Crystal record: Ge2V2Te5 (P-3m1)

This crystal was built from Ge2Sb2Te5 (P-3m1) by replacing Sb by V.

rev-vdW-DF2: plane-wave DFT (VASP), gave the structure

Computing times, on virtual CPUs of a shared server
Method | k-points | One run
rev-vdW-DF2 (VASP) | 9×9×2 | 4.1 min on 16 CPUs
HSE06 (VASP) | 5×5×1 | 36 min on 8 CPUs
One run is the wall time to compute the 9-atom cell from scratch, at fixed geometry with those k-points, plus any analysis of its bands, orbitals and charges, which differs between methods.

A machine-learned potential finds that this structure, once disturbed, distorts and gains at least 9 meV per atom. The density of states is a broadened average over interpolated bands, and can be 20% or more from the value at the Fermi level itself. In a related crystal, the density of states at E_F still moved on a denser k-mesh. The spins were started parallel, and another order may lie lower.

The crystal is trigonal (P-3m1). Its primitive cell in extended XYZ format, in Å:
9
Lattice="-2.0177 3.4948 0 -2.0177 -3.4948 0 0 0 16.4381" pbc="T T T"
Ge -2.018 -1.165 1.778
Ge -2.018 1.165 14.66
V 0 0 5.302
V 0 0 11.136
Te 0 0 0
Te -2.018 1.165 3.611
Te -2.018 -1.165 12.827
Te -2.018 -1.165 6.692
Te -2.018 1.165 9.747

Method | Formation energy (eV/atom) | Spin moment per atom (μB) | Volume per atom (Å³) | Density of states at E_F (states/eV per atom)
rev-vdW-DF2 | −0.099 | 0.46 | 25.76 | 0.83

It has no band gap in rev-vdW-DF2, and the states at the Fermi level are mainly V d.